Relaxed structures: Ti2Ni9Zn

One point defect at a time was put into Ti2Ni9Zn: Ni vacancy (site 2 of 4); Zn vacancy; Ti-on-Zn antisite. The perfect cell has 48 atoms. Its lattice was held, and the atoms relaxed.

Ti2Ni9Zn (P4/mmm), spin-polarized, relaxed in r2SCAN:
{"group": "P4/mmm", "cell": {"a": 3.57, "c": 10.595}, "sites": [["Ni", "1c", 0.5, 0.5, 0], ["Ni", "2e", 0, 0.5, 0.5], ["Ni", "2h", 0.5, 0.5, 0.3325], ["Ni", "4i", 0, 0.5, 0.1643], ["Ti", "2g", 0, 0, 0.3288], ["Zn", "1a", 0, 0, 0]]}

A neutral Ni vacancy (site 2 of 4) in Ti2Ni9Zn (P4/mmm), 48-atom cell, spin-polarized, relaxed in r2SCAN:
{"group": "Immm", "cell": {"a": 7.14, "b": 7.14, "c": 21.191}, "sites": [["Ni", "2a", 0, 0, 0], ["Ni", "2c", 0, 0, 0.5], ["Ni", "2d", 0, 0.5, 0], ["Ni", "4i", 0, 0, 0.1663], ["Ni", "4i", 0, 0, 0.3316], ["Ni", "4j", 0, 0.5, 0.1678], ["Ni", "4j", 0, 0.5, 0.3333], ["Ni", "8l", 0, 0.2481, 0.4167], ["Ni", "8l", 0, 0.2483, 0.0834], ["Ni", "8l", 0, 0.2497, 0.2497], ["Ni", "8n", 0.2497, 0.2487, 0.5], ["Ni", "16o", 0.2496, 0.2514, 0.3328], ["Ti", "8m", 0.2437, 0.5, 0.4168], ["Ti", "8m", 0.2486, 0.5, 0.086], ["Zn", "8m", 0.2499, 0.5, 0.2501]]}

A neutral Ni vacancy (site 2 of 4) in Ti2Ni9Zn (P4/mmm), 48-atom cell, spin-polarized, relaxed in PBEsol:
{"group": "Immm", "cell": {"a": 7.113, "b": 7.113, "c": 21.125}, "sites": [["Ni", "2b", 0, 0.5, 0.5], ["Ni", "2c", 0, 0, 0.5], ["Ni", "2d", 0, 0.5, 0], ["Ni", "4i", 0, 0, 0.1663], ["Ni", "4i", 0, 0, 0.3326], ["Ni", "4j", 0, 0.5, 0.1678], ["Ni", "4j", 0, 0.5, 0.3343], ["Ni", "8l", 0, 0.2505, 0.2503], ["Ni", "8l", 0, 0.2516, 0.4168], ["Ni", "8l", 0, 0.2518, 0.083], ["Ni", "8n", 0.2496, 0.2514, 0], ["Ni", "16o", 0.2496, 0.2485, 0.1667], ["Ti", "8m", 0.2437, 0, 0.0833], ["Ti", "8m", 0.2486, 0, 0.4139], ["Zn", "8m", 0.2499, 0, 0.25]]}

A neutral Zn vacancy in Ti2Ni9Zn (P4/mmm), 48-atom cell, spin-polarized, relaxed in r2SCAN:
{"group": "I4/mmm", "cell": {"a": 7.14, "c": 21.191}, "sites": [["Ni", "8h", 0.2471, 0.2471, 0], ["Ni", "16m", 0.2496, 0.2496, 0.1659], ["Ni", "16n", 0, 0.2441, 0.0799], ["Ni", "16n", 0, 0.2503, 0.4183], ["Ni", "16n", 0, 0.251, 0.25], ["Ti", "4e", 0, 0, 0.1645], ["Ti", "4e", 0, 0, 0.3356], ["Ti", "8g", 0, 0.5, 0.1624], ["Zn", "2b", 0, 0, 0.5], ["Zn", "4c", 0, 0.5, 0]]}

A neutral Zn vacancy in Ti2Ni9Zn (P4/mmm), 48-atom cell, spin-polarized, relaxed in PBEsol:
{"group": "I4/mmm", "cell": {"a": 7.113, "c": 21.125}, "sites": [["Ni", "8h", 0.2475, 0.2475, 0], ["Ni", "16m", 0.2496, 0.2496, 0.1661], ["Ni", "16n", 0, 0.2445, 0.0803], ["Ni", "16n", 0, 0.2503, 0.4179], ["Ni", "16n", 0, 0.2509, 0.2501], ["Ti", "4e", 0, 0, 0.1643], ["Ti", "4e", 0, 0, 0.3356], ["Ti", "8g", 0, 0.5, 0.1625], ["Zn", "2b", 0, 0, 0.5], ["Zn", "4c", 0, 0.5, 0]]}

A neutral Ti-on-Zn antisite in Ti2Ni9Zn (P4/mmm), 48-atom cell, spin-polarized, relaxed in r2SCAN:
{"group": "I4/mmm", "cell": {"a": 7.14, "c": 21.191}, "sites": [["Ni", "8h", 0.2499, 0.2499, 0.5], ["Ni", "16m", 0.2498, 0.2498, 0.3336], ["Ni", "16n", 0, 0.2498, 0.2499], ["Ni", "16n", 0, 0.2501, 0.0826], ["Ni", "16n", 0, 0.2503, 0.4172], ["Ti", "2a", 0, 0, 0], ["Ti", "4e", 0, 0, 0.1641], ["Ti", "4e", 0, 0, 0.3356], ["Ti", "8g", 0, 0.5, 0.1656], ["Zn", "2b", 0, 0, 0.5], ["Zn", "4c", 0, 0.5, 0]]}

A neutral Ti-on-Zn antisite in Ti2Ni9Zn (P4/mmm), 48-atom cell, spin-polarized, relaxed in PBEsol:
{"group": "I4/mmm", "cell": {"a": 7.113, "c": 21.125}, "sites": [["Ni", "8h", 0.2498, 0.2498, 0.5], ["Ni", "16m", 0.2499, 0.2499, 0.3334], ["Ni", "16n", 0, 0.2499, 0.2499], ["Ni", "16n", 0, 0.2501, 0.0829], ["Ni", "16n", 0, 0.2505, 0.4168], ["Ti", "2a", 0, 0, 0], ["Ti", "4e", 0, 0, 0.1639], ["Ti", "4e", 0, 0, 0.3358], ["Ti", "8g", 0, 0.5, 0.1655], ["Zn", "2b", 0, 0, 0.5], ["Zn", "4c", 0, 0.5, 0]]}
